Mo2Se3Te (P-1)

Mo2Se3Te was modelled from Mo2Se3Te (Pm) by rearranging the Se and Te atoms into a pattern of space group P-1.

Our DFT code relaxed the cell in r2SCAN+D3(BJ), with our DFT code's soft PAW datasets, plane waves to 500 eV, Gaussian smearing of 0.1 eV. That geometry also served for BEEF-vdW (VASP). A copy was also relaxed with rVV10 (our DFT code).

Computing times, on virtual CPUs of a shared AMD EPYC server
Method | k-points | One run
r2SCAN+D3(BJ) (our DFT code) | 6×6×6 | 2.6 min on 2 CPUs
r2SCAN+D3(BJ) (VASP) | 6×6×6 | not given
rVV10 (our DFT code) | 6×6×6 | 1.9 min on 2 CPUs
BEEF-vdW (VASP) | 6×6×6 | not given
r2SCAN (our DFT code) | 6×6×6 | 2 min on 4 CPUs
HSE06+D3(BJ) (our DFT code) | 6×6×6 | 97 s on 16 CPUs
One run is the wall time to compute the 12-atom cell from scratch, at fixed geometry with those k-points, plus any analysis of its bands, orbitals and charges, which differs between methods.

The cell's proportions changed by 51% as it relaxed. BEEF-vdW is a GGA with nonlocal correlation for dispersion forces, fitted with surface chemistry in mind. The density of states is a broadened average over interpolated bands, and can be 20% or more from the value at the Fermi level itself.

data_Mo2Se3Te
_symmetry_space_group_name_H-M 'P-1'
_symmetry_Int_Tables_number 2
_cell_length_a 6.666
_cell_length_b 6.835
_cell_length_c 7.189
_cell_angle_alpha 97.67
_cell_angle_beta 103.26
_cell_angle_gamma 119.18
loop_
_atom_site_label
_atom_site_fract_x
_atom_site_fract_y
_atom_site_fract_z
Se1 0.7196 0.3257 0.2224
Te1 0.2055 0.3155 0.1901
Se2 0.253 0.8535 0.296
Se3 0.2491 0.1459 0.7001
Mo1 0.0219 0.3045 0.4882
Mo2 0.5262 0.3045 0.4864

Property | r2SCAN+D3(BJ) | rVV10 | BEEF-vdW
Formation energy (eV/atom) | −0.525 | −0.396 | n/a
Volume per atom (Å³) | 22.21 | 23.06 | n/a
Bulk modulus (GPa) | n/a | 46 | n/a
Density of states within 0.4 eV of E_F (states/eV per atom) | 0.26 | 0.34 | 0.31
Shear modulus (GPa) | n/a | 20 | n/a

It has no band gap in r2SCAN+D3(BJ), and the states at the Fermi level are mainly Se p and Mo d.

At 0 K, rVV10 finds no imaginary vibration at the zone centre. In r2SCAN+D3(BJ) another ordering, of space group Pm, lies 38 meV/atom lower.